Relaxed structures: GaAl4As3Sb2

In GaAl4As3Sb2, one Al atom in 20 (site 1 of 2) was replaced by Ge or Sn. All runs used one cell of 50 atoms, in which the atoms and the lattice relaxed.

GaAl4As3Sb2 (I-4m2), relaxed in r2SCAN:
{"group": "I-4m2", "cell": {"a": 4.153, "c": 29.435}, "sites": [["Al", "4e", 0, 0, 0.0937], ["Al", "4e", 0, 0, 0.297], ["As", "2c", 0, 0.5, 0.25], ["As", "4f", 0, 0.5, 0.047], ["Ga", "2b", 0, 0, 0.5], ["Sb", "4f", 0, 0.5, 0.6483]]}

Ge substituting for Al (site 1 of 2) in GaAl4As3Sb2 (I-4m2), 1 in 20, relaxed in r2SCAN:
50
Lattice="-4.1455 8.354 0 8.2916 4.1774 0 -2.0731 -6.2657 -14.7218" pbc="T T T"
Ga 4.148 0.001 -14.712
Ga -0.003 4.176 -14.712
As 0.003 -2.087 -13.355
As -4.149 2.087 -13.355
As 4.146 -2.088 -13.331
As -0.006 2.087 -13.336
As 4.152 2.091 -13.336
Al -2.057 -2.073 -11.974
Al 2.061 -2.071 -11.97
Al -2.089 2.073 -11.974
Al 2.073 2.089 -11.966
Al 2.085 6.248 -11.97
Sb -2.073 0 -10.355
Sb 2.09 0.006 -10.355
Sb 6.207 0 -10.383
Sb -2.061 4.177 -10.383
Sb 2.055 4.171 -10.355
Al 0.008 0.046 -8.746
Al 4.155 -0.01 -8.722
Al 4.138 4.131 -8.746
Ge -4.146 4.177 -8.736
Al -0.009 4.187 -8.722
As 0 -2.01 -7.351
As 0 2.111 -7.356
As 4.146 2.066 -7.356
As 4.146 6.187 -7.351
As 0 6.266 -7.357
Al -2.067 2.08 -5.97
Al 2.073 2.089 -5.968
Al 6.213 2.097 -5.97
Al -2.069 6.277 -5.968
Al 2.069 6.254 -5.968
Sb 2.069 0.004 -4.364
Sb -2.08 4.177 -4.38
Sb 2.077 4.174 -4.364
Sb 6.219 4.177 -4.363
Sb 2.08 8.354 -4.38
Al -0.004 4.176 -2.759
Al 0.004 8.355 -2.759
Al 4.146 8.354 -2.754
Al -0.002 -0.004 -2.745
Al 4.148 4.181 -2.745
As -0.003 2.09 -1.389
As 4.149 2.088 -1.389
As 0 6.266 -1.395
As 4.15 6.27 -1.385
As 4.142 10.438 -1.385
Ga 2.073 2.089 -0.008
Ga -2.073 6.26 -0.004
Ga 2.073 6.271 -0.004

Ge substituting for Al (site 1 of 2) in GaAl4As3Sb2 (I-4m2), 1 in 20, relaxed in PBEsol:
50
Lattice="-4.1391 8.3296 0 8.2792 4.1654 0 -2.0701 -6.2475 -14.7051" pbc="T T T"
Ga 4.142 0 -14.697
Ga -0.003 4.165 -14.697
As 0.003 -2.081 -13.343
As 4.139 -2.082 -13.318
As -4.143 2.081 -13.343
As -0.006 2.083 -13.322
As 4.146 2.082 -13.322
Al -2.054 -2.064 -11.963
Al 2.059 -2.062 -11.959
Al -2.086 2.064 -11.963
Al 2.07 2.083 -11.953
Al 2.081 6.228 -11.959
Sb 6.19 0.001 -10.37
Sb -2.05 4.165 -10.37
Sb -2.07 0 -10.341
Sb 2.091 0.005 -10.341
Sb 2.049 4.16 -10.341
Al 0.01 0.029 -8.737
Al 4.147 -0.004 -8.705
Al 4.13 4.136 -8.737
Ge -4.139 4.165 -8.745
Al -0.007 4.169 -8.705
As -0.001 -2.036 -7.347
As 0.003 2.09 -7.347
As 4.137 2.075 -7.347
As 0 6.247 -7.347
As 4.14 6.201 -7.347
Al -2.061 2.079 -5.964
Al 2.07 2.083 -5.96
Al 6.2 2.086 -5.964
Al 2.064 6.245 -5.96
Al -2.064 6.25 -5.96
Sb 2.063 0 -4.362
Sb -2.074 4.163 -4.368
Sb 2.077 4.165 -4.362
Sb 6.209 4.165 -4.363
Sb 2.074 8.331 -4.368
Al 0.001 4.165 -2.754
Al 0 8.329 -2.754
Al -0.003 -0.003 -2.743
Al 4.143 4.168 -2.743
Al 4.14 8.33 -2.747
As -0.002 2.084 -1.384
As 4.142 2.081 -1.384
As 0 6.247 -1.388
As 4.145 6.251 -1.38
As 4.135 10.409 -1.38
Ga 2.07 2.083 -0.009
Ga -2.07 6.239 -0.004
Ga 2.07 6.256 -0.004

Sn substituting for Al (site 1 of 2) in GaAl4As3Sb2 (I-4m2), 1 in 20, relaxed in r2SCAN:
50
Lattice="-4.1531 8.3934 0 8.3055 4.1962 0 -2.0762 -6.2948 -14.7373" pbc="T T T"
Ga 4.159 0.006 -14.732
Ga -0.006 4.19 -14.732
As 0.003 -2.098 -13.376
As 4.153 -2.099 -13.367
As -4.156 2.098 -13.376
As 0.002 2.088 -13.364
As 4.151 2.109 -13.364
Al -2.07 -2.064 -12.011
Al 2.072 -2.062 -12.007
Al -2.083 2.064 -12.011
Al 2.076 2.098 -11.982
Al 2.08 6.258 -12.007
Sb 6.118 -0.001 -10.468
Sb -1.965 4.198 -10.468
Sb -2.076 0 -10.371
Sb 2.074 0.006 -10.37
Sb 2.079 4.19 -10.37
Al -0.001 0.086 -8.757
Al 4.154 4.11 -8.757
Al 4.132 -0.019 -8.727
Sn -4.153 4.197 -8.731
Al 0.021 4.215 -8.727
As -0.001 2.14 -7.361
As 4.153 2.057 -7.361
As 0 6.295 -7.366
As -0.001 -1.92 -7.296
As 4.154 6.117 -7.296
Al 2.076 2.098 -5.97
Al -2.054 2.078 -5.948
Al 6.207 2.119 -5.948
Al -2.055 6.324 -5.948
Al 2.055 6.266 -5.948
Sb 2.079 0.015 -4.354
Sb -2.085 4.2 -4.386
Sb 2.074 4.181 -4.354
Sb 2.085 8.39 -4.386
Sb 6.229 4.196 -4.339
Al -0.01 4.193 -2.754
Al 0.01 8.397 -2.754
Al 4.153 8.393 -2.755
Al 0.003 -0.008 -2.735
Al 4.15 4.204 -2.735
As -0.003 2.099 -1.393
As 4.156 2.097 -1.393
As 0 6.295 -1.402
As 4.157 6.303 -1.391
As 4.148 10.483 -1.391
Ga 2.076 2.098 -0.008
Ga -2.079 6.293 -0.009
Ga 2.079 6.296 -0.009

Sn substituting for Al (site 1 of 2) in GaAl4As3Sb2 (I-4m2), 1 in 20, relaxed in PBEsol:
50
Lattice="-4.1453 8.371 0 8.29 4.1851 0 -2.0723 -6.2781 -14.712" pbc="T T T"
Ga 4.151 0.006 -14.708
Ga -0.006 4.179 -14.708
As 0.003 -2.092 -13.355
As -4.148 2.093 -13.355
As 4.145 -2.093 -13.348
As 0.003 2.084 -13.342
As 4.142 2.101 -13.342
Al -2.066 -2.054 -11.993
Al 2.069 -2.052 -11.987
Al -2.079 2.054 -11.993
Al 2.072 2.093 -11.961
Al 2.075 6.238 -11.987
Sb 6.092 0 -10.452
Sb -1.948 4.186 -10.452
Sb -2.073 0 -10.35
Sb 2.073 0.007 -10.351
Sb 2.072 4.179 -10.351
Al 4.121 -0.013 -8.702
Al 0.001 0.072 -8.743
Al 4.144 4.114 -8.743
Sn -4.145 4.186 -8.742
Al 0.024 4.198 -8.702
As 0 6.278 -7.351
As -0.001 -1.943 -7.287
As 0.001 2.122 -7.346
As 4.144 2.064 -7.346
As 4.146 6.129 -7.287
Al 2.072 2.093 -5.958
Al -2.048 2.078 -5.938
Al 6.193 2.107 -5.938
Al -2.049 6.299 -5.937
Al 2.049 6.258 -5.937
Sb -2.08 4.188 -4.371
Sb 2.079 8.369 -4.371
Sb 2.072 0.013 -4.349
Sb 2.072 4.172 -4.349
Sb 6.217 4.185 -4.337
Al 0.001 -0.007 -2.731
Al -0.006 4.183 -2.747
Al 4.144 4.192 -2.731
Al 0.006 8.373 -2.747
Al 4.145 8.371 -2.746
As -0.002 2.094 -1.39
As 4.147 2.091 -1.39
As 0 6.278 -1.394
As 4.15 6.285 -1.386
As 4.14 10.457 -1.386
Ga 2.072 2.093 -0.009
Ga -2.076 6.276 -0.008
Ga 2.075 6.28 -0.008
